Relaxed structures: Zr10Al3Sb3

In Zr10Al3Sb3, one Al atom in 6 was replaced by Zn, Ga or Ge. All runs used one cell of 32 atoms, in which the atoms and the lattice relaxed.

Zr10Al3Sb3 (P-62m), relaxed in PBE (VASP):
{"group": "P-62m", "cell": {"a": 8.381, "c": 5.728}, "sites": [["Al", "3g", 0, 0.6106, 0.5], ["Sb", "3f", 0, 0.3968, 0], ["Zr", "3f", 0, 0.7561, 0], ["Zr", "3g", 0, 0.2497, 0.5], ["Zr", "4h", "1/3", "2/3", 0.2572]]}

Zn substituting for Al in Zr10Al3Sb3 (P-62m), 1 in 6, relaxed in PBE (VASP):
{"group": "Amm2", "cell": {"a": 11.458, "b": 14.483, "c": 8.381}, "sites": [["Al", "2a", 0, 0, 0.6102], ["Al", "4d", 0, 0.1948, 0.1951], ["Al", "4e", 0.5, 0.1951, 0.1948], ["Sb", "4c", 0.249, 0, 0.3956], ["Sb", "8f", 0.2511, 0.1986, 0.8015], ["Zn", "2b", 0.5, 0, 0.613], ["Zr", "2a", 0, 0, 0.2496], ["Zr", "2b", 0.5, 0, 0.2505], ["Zr", "4c", 0.2494, 0, 0.7558], ["Zr", "4d", 0, 0.1249, 0.8754], ["Zr", "4e", 0.5, 0.1234, 0.876], ["Zr", "8f", 0.1217, 0.167, 0.5003], ["Zr", "8f", 0.2495, 0.1217, 0.121], ["Zr", "8f", 0.3788, 0.1653, 0.5001]]}

Ga substituting for Al in Zr10Al3Sb3 (P-62m), 1 in 6, relaxed in PBE (VASP):
{"group": "Amm2", "cell": {"a": 11.457, "b": 14.493, "c": 8.379}, "sites": [["Al", "2b", 0.5, 0, 0.3897], ["Al", "4d", 0, 0.1948, 0.8051], ["Al", "4e", 0.5, 0.1946, 0.8052], ["Ga", "2a", 0, 0, 0.3862], ["Sb", "4c", 0.2523, 0, 0.6047], ["Sb", "8f", 0.2493, 0.1986, 0.1985], ["Zr", "2a", 0, 0, 0.7471], ["Zr", "2b", 0.5, 0, 0.7508], ["Zr", "4c", 0.2501, 0, 0.2452], ["Zr", "4d", 0, 0.1247, 0.1248], ["Zr", "4e", 0.5, 0.1248, 0.125], ["Zr", "8f", 0.1212, 0.1655, 0.4997], ["Zr", "8f", 0.2495, 0.122, 0.8787], ["Zr", "8f", 0.3784, 0.167, 0.4997]]}

Ge substituting for Al in Zr10Al3Sb3 (P-62m), 1 in 6, relaxed in PBE (VASP):
{"group": "Amm2", "cell": {"a": 11.444, "b": 14.475, "c": 8.382}, "sites": [["Al", "2b", 0.5, 0, 0.3897], ["Al", "4d", 0, 0.1948, 0.805], ["Al", "4e", 0.5, 0.1946, 0.8051], ["Ge", "2a", 0, 0, 0.3835], ["Sb", "4c", 0.2545, 0, 0.6062], ["Sb", "8f", 0.2492, 0.199, 0.1984], ["Zr", "2a", 0, 0, 0.7434], ["Zr", "2b", 0.5, 0, 0.7512], ["Zr", "4c", 0.2487, 0, 0.2472], ["Zr", "4d", 0, 0.1251, 0.1247], ["Zr", "4e", 0.5, 0.1246, 0.125], ["Zr", "8f", 0.1211, 0.1645, 0.4992], ["Zr", "8f", 0.2483, 0.1219, 0.8794], ["Zr", "8f", 0.3785, 0.1671, 0.4994]]}
